Relaxed structures: Hg3GeO4

In Hg3GeO4, every Hg atom was replaced by Zn or Cd. Each began in the structure of Hg3GeO4, and the atoms and the lattice relaxed within its symmetry.

Hg3GeO4 (P1), relaxed in r2SCAN (VASP):
8
Lattice="-1.2413 -1.0485 5.0389 2.4296 -5.1842 -0.0596 5.5166 0.0308 0.0431" pbc="T T T"
Hg 3.817 -1.859 0.694
O 2.912 -3.506 1.781
O 1.548 -0.982 1.9
Hg 0.737 -2.69 2.666
Ge 3.678 -4.708 2.814
O 5.253 -4.236 3.489
O 2.642 -4.981 4.187
Hg 4.057 -0.99 4.82

Hg3GeO4 (P1), relaxed in PBEsol (GPAW):
8
Lattice="-1.258 -0.9865 5.0435 2.3938 -5.1886 -0.1411 5.4729 0.0494 0.0183" pbc="T T T"
Hg 3.797 -1.877 0.62
O 2.809 -3.495 1.661
O 1.544 -0.952 1.91
Hg 0.707 -2.641 2.65
Ge 3.613 -4.665 2.737
O 5.197 -4.177 3.421
O 2.585 -4.9 4.15
Hg 4.018 -0.914 4.821

Hg3GeO4 (P1), relaxed in PBEsol+D3(BJ) (VASP):
8
Lattice="-1.3563 -1.1482 4.7451 2.4636 -5.1243 0.0119 5.4687 -0.027 -0.1098" pbc="T T T"
Hg 3.695 -1.843 0.593
O 1.478 -1.025 1.589
O 2.819 -3.491 1.724
Hg 0.689 -2.691 2.492
Ge 3.643 -4.737 2.656
O 5.22 -4.25 3.323
O 2.673 -5.187 4.031
Hg 3.859 -1.167 4.319
